Crystal record: Co5Cu2Ag7 (P4/mmm)

This crystal was modelled from Co5Cu2Al7 (P4/mmm; itself made from CoAl by substitution) by replacing Al by Ag.

PBEsol: plane-wave DFT (VASP), gave the structure
MACE-MPA-0: machine-learned potential, relaxed for itself
r2SCAN: meta-GGA DFT (VASP), at the PBEsol geometry

Computing times, on virtual CPUs of a shared Intel Xeon server
Method | k-points | One run
PBEsol (VASP) | 11×11×2 | 3.5 min on 16 CPUs
r2SCAN (VASP) | 11×11×2 | 13 min on 16 CPUs
MACE-MPA-0 | n/a | under 1 s on 1 CPU
One run is the wall time to compute the 14-atom cell from scratch, at fixed geometry with those k-points, plus any analysis of its bands, orbitals and charges, which differs between methods.

The cell's proportions changed by 39% as it relaxed. A machine-learned potential finds that this structure, once disturbed, distorts and gains at least 18 meV per atom. The spins were started parallel, and another order may lie lower.

The crystal is tetragonal (P4/mmm). Its primitive cell in POSCAR format:
Co5Cu2Ag7
1.0
2.6702 0 0
0 2.6702 0
0 0 27.0435
Ag Co Cu
7 5 2
Direct
0 0 0.8572
0 0 0
0 0 0.1428
0 0 0.2858
0 0 0.4287
0 0 0.5713
0 0 0.7142
0.5 0.5 0.9287
0.5 0.5 0.0713
0.5 0.5 0.3574
0.5 0.5 0.5
0.5 0.5 0.6426
0.5 0.5 0.2143
0.5 0.5 0.7857

Property | Method and value
Formation energy (eV/atom) | PBEsol gives 0.374, MACE-MPA-0 gives 0.379
Spin moment per atom (μB) | PBEsol gives 0.62, r2SCAN gives 0.69
Volume per atom (Å³) | PBEsol gives 13.77, MACE-MPA-0 gives 14.72
Bulk modulus (GPa) | MACE-MPA-0 gives 118

It has no band gap in PBEsol, and the states at the Fermi level are mainly Co d. The force field EAM has no result, as it relaxes the parent to another structure.

At 0 K, MACE-MPA-0 finds no imaginary vibration at the zone centre. In PBEsol it is unstable against its elements.